Orthorhombic Rb2NbSeBr3Cl2 from first principles

This crystal was derived from Rb2NbSeCl5 (I4mm) by replacing 60% of the Cl by Br in an ordered pattern.

Method
We optimised the atoms and lattice with plane-wave r2SCAN in our DFT code, keeping the symmetry. We then ran the hybrid HSE06 (our DFT code) and PBEsol+SOC (GPAW) on the result. For comparison we relaxed it with PBEsol (our DFT code).

Computing times, on virtual CPUs of a shared AMD EPYC server
Method | k-points | One run
r2SCAN (our DFT code) | 5×5×5 | 88 s on 1 CPU
PBEsol (our DFT code) | 5×5×5 | 49 s on 1 CPU
PBEsol+SOC (GPAW) | 5×5×5 | not given
r2SCAN+D3(BJ)-ATM (our DFT code) | 5×5×5 | 46 s on 1 CPU
DD-RSH-CAM (VASP) | 3×3×3 | not given
HSE06 (our DFT code) | 3×3×3 | 58 s on 1 CPU
One run is the wall time to compute the 9-atom cell from scratch, at fixed geometry with those k-points, plus any analysis of its bands, orbitals and charges, which differs between methods. One run of DD-RSH-CAM (VASP) leaves out the run for its permittivity.

The formation energy's elemental references include the Br2 molecule.

Structure
data_Rb2NbSeBr3Cl2
_symmetry_space_group_name_H-M 'Fmm2'
_symmetry_Int_Tables_number 42
_cell_length_a 10.181
_cell_length_b 10.469
_cell_length_c 10.753
_cell_angle_alpha 90
_cell_angle_beta 90
_cell_angle_gamma 90
loop_
_atom_site_label
_atom_site_fract_x
_atom_site_fract_y
_atom_site_fract_z
Br1 0 0 0.5136
Br2 0 0.2546 0.2488
Cl1 0.2661 0 0.2484
Se1 0 0 0.9921
Rb1 0.25 0.25 0.0008
Nb1 0 0 0.7758

Nb has 3 Br at 2.59 to 2.82, 2 Cl at 2.40 and 1 Se at 2.33 Å.

Properties
Property | Method and value
Band gap (eV) | r2SCAN gives 1.52, HSE06 gives 2.26, PBEsol gives 1.13, PBEsol+SOC gives 1.13
Formation energy (eV/atom) | r2SCAN gives −1.660, PBEsol gives −1.452
Volume per atom (Å³) | r2SCAN gives 31.84, PBEsol gives 30.40
Long-wavelength refractive index | r2SCAN gives 1.90

In r2SCAN the gap is nearly direct; the valence edge is mainly Br p and Se p; the conduction edge is mainly Nb d. The hybrid DD-RSH-CAM in the program VASP disagrees on the band gap, giving 3.49 eV. MN12-L in the program VASP has no result, as it failed a test of convergence.

Stability
At 0 K, r2SCAN finds a vibration that is very soft or unstable.